Sc3GeS2 (Immm)

The starting structure is a calculated one, made by putting other elements into a structure from the Materials Project or the Crystallography Open Database and relaxing it with the learned potential PET-OMat.

How was it computed?
Our DFT code relaxed the cell in r2SCAN, with our DFT code's soft PAW datasets, plane waves to 500 eV, Gaussian smearing of 0.1 eV. A copy was also relaxed with PBEsol (our DFT code) and the machine-learned potential PET-OMat-S.

Computing times, on virtual CPUs of a shared AMD EPYC server
Method | k-points | One run
r2SCAN (our DFT code) | 10×10×10 | 67 s on 1 CPU
r2SCAN (VASP) | 10×10×10 | not given
PBEsol (our DFT code) | 10×10×10 | 45 s on 1 CPU
r2SCAN+SOC (our DFT code) | 10×10×10 | 92 s on 2 CPUs
TASK (VASP) | 10×10×10 | not given
HSE06 (our DFT code) | 10×10×10 | 44 s on 12 CPUs
PET-OMat-S | n/a | under 1 s on 1 CPU
One run is the wall time to compute the 6-atom cell from scratch, at fixed geometry with those k-points, plus any analysis of its bands, orbitals and charges, which differs between methods.

The formation energy's elemental references include the S8 molecule. The density of states is a broadened average over interpolated bands, and can be 20% or more from the value at the Fermi level itself.

Where are the atoms?
The crystal is orthorhombic (Immm). Its primitive cell in fractional coordinates:
a, b, c = 3.758, 5.318, 6.528 Å; α, β, γ = 114.04°, 106.73°, 90°
S 0.3331 0.8331 0.6661
S 0.6669 0.1669 0.3339
Sc 0 0 0
Sc 0.6662 0.6662 0.3324
Sc 0.3338 0.3338 0.6676
Ge 0 0.5 0

What is known of its stability?
At 0 K, PBEsol finds no imaginary vibration at the zone centre.

What does the calculation predict?
Property | Method and value
Formation energy (eV/atom) | r2SCAN gives −1.793, PBEsol gives −1.663, PET-OMat-S gives −1.554
Volume per atom (Å³) | r2SCAN gives 18.85, PBEsol gives 18.13, PET-OMat-S gives 18.92
Bulk modulus (GPa) | PBEsol gives 97, PET-OMat-S gives 90
Density of states at E_F (states/eV per atom) | r2SCAN gives 0.30, PBEsol gives 0.32
Shear modulus (GPa) | PBEsol gives 64, PET-OMat-S gives 55
Debye temperature from elasticity (K) | PBEsol gives 492, PET-OMat-S gives 461

It has no band gap in r2SCAN, and the states at the Fermi level are mainly Sc d. It has none in HSE06 either.